Relaxed structures: Zr3Zn2In

In Zr3Zn2In, a fraction x of the In atoms was replaced by Sn. Every composition used one cell of 12 atoms with 2 of these sites, and the atoms and the lattice relaxed.

Zr3Zn2In (P4/mmm), relaxed in SOGGA (VASP):
{"group": "P4/mmm", "cell": {"a": 3.036, "c": 12.219}, "sites": [["In", "1d", 0.5, 0.5, 0.5], ["Zn", "2h", 0.5, 0.5, 0.1576], ["Zr", "1a", 0, 0, 0], ["Zr", "2g", 0, 0, 0.3109]]}

Zr3Zn2In (P4/mmm), relaxed in r2SCAN+D3(BJ) (our DFT code):
{"group": "P4/mmm", "cell": {"a": 3.06, "c": 12.269}, "sites": [["In", "1d", 0.5, 0.5, 0.5], ["Zn", "2h", 0.5, 0.5, 0.1573], ["Zr", "1a", 0, 0, 0], ["Zr", "2g", 0, 0, 0.3104]]}

Zr3Zn2In (P4/mmm), relaxed in HSE06 (our DFT code):
{"group": "P4/mmm", "cell": {"a": 3.081, "c": 12.4}, "sites": [["In", "1d", 0.5, 0.5, 0.5], ["Zn", "2h", 0.5, 0.5, 0.1579], ["Zr", "1a", 0, 0, 0], ["Zr", "2g", 0, 0, 0.3115]]}

Zr6Zn4InSn (I4/mmm), relaxed in PBEsol (our DFT code):
{"group": "I4/mmm", "cell": {"a": 4.33, "c": 24.232}, "sites": [["In", "2a", 0, 0, 0], ["Sn", "2b", 0, 0, 0.5], ["Zn", "4e", 0, 0, 0.1713], ["Zn", "4e", 0, 0, 0.3288], ["Zr", "4d", 0, 0.5, 0.25], ["Zr", "8g", 0, 0.5, 0.0945]]}

Zr6Zn4InSn (I4/mmm), relaxed in SOGGA (VASP):
{"group": "I4/mmm", "cell": {"a": 4.32, "c": 24.169}, "sites": [["In", "2a", 0, 0, 0], ["Sn", "2b", 0, 0, 0.5], ["Zn", "4e", 0, 0, 0.1713], ["Zn", "4e", 0, 0, 0.3289], ["Zr", "4d", 0, 0.5, 0.25], ["Zr", "8g", 0, 0.5, 0.0943]]}

Zr6Zn4InSn (I4/mmm), relaxed in r2SCAN+D3(BJ) (our DFT code):
{"group": "I4/mmm", "cell": {"a": 4.352, "c": 24.277}, "sites": [["In", "2a", 0, 0, 0], ["Sn", "2b", 0, 0, 0.5], ["Zn", "4e", 0, 0, 0.1716], ["Zn", "4e", 0, 0, 0.3286], ["Zr", "4d", 0, 0.5, 0.25], ["Zr", "8g", 0, 0.5, 0.0948]]}

Zr6Zn4InSn (I4/mmm), relaxed in HSE06 (our DFT code):
{"group": "I4/mmm", "cell": {"a": 4.383, "c": 24.484}, "sites": [["In", "2a", 0, 0, 0], ["Sn", "2b", 0, 0, 0.5], ["Zn", "4e", 0, 0, 0.1713], ["Zn", "4e", 0, 0, 0.3289], ["Zr", "4d", 0, 0.5, 0.25], ["Zr", "8g", 0, 0.5, 0.0942]]}

Zr3Zn2Sn (P4/mmm), relaxed in r2SCAN (our DFT code):
{"group": "P4/mmm", "cell": {"a": 3.12, "c": 12.095}, "sites": [["Sn", "1d", 0.5, 0.5, 0.5], ["Zn", "2h", 0.5, 0.5, 0.1565], ["Zr", "1a", 0, 0, 0], ["Zr", "2g", 0, 0, 0.309]]}

Zr3Zn2Sn (P4/mmm), relaxed in PBEsol (our DFT code):
{"group": "P4/mmm", "cell": {"a": 3.086, "c": 11.997}, "sites": [["Sn", "1d", 0.5, 0.5, 0.5], ["Zn", "2h", 0.5, 0.5, 0.157], ["Zr", "1a", 0, 0, 0], ["Zr", "2g", 0, 0, 0.3101]]}

Zr3Zn2Sn (P4/mmm), relaxed in SOGGA (VASP):
{"group": "P4/mmm", "cell": {"a": 3.081, "c": 11.95}, "sites": [["Sn", "1d", 0.5, 0.5, 0.5], ["Zn", "2h", 0.5, 0.5, 0.157], ["Zr", "1a", 0, 0, 0], ["Zr", "2g", 0, 0, 0.3104]]}

Zr3Zn2Sn (P4/mmm), relaxed in HSE06 (our DFT code):
{"group": "P4/mmm", "cell": {"a": 3.119, "c": 12.141}, "sites": [["Sn", "1d", 0.5, 0.5, 0.5], ["Zn", "2h", 0.5, 0.5, 0.1572], ["Zr", "1a", 0, 0, 0], ["Zr", "2g", 0, 0, 0.3107]]}
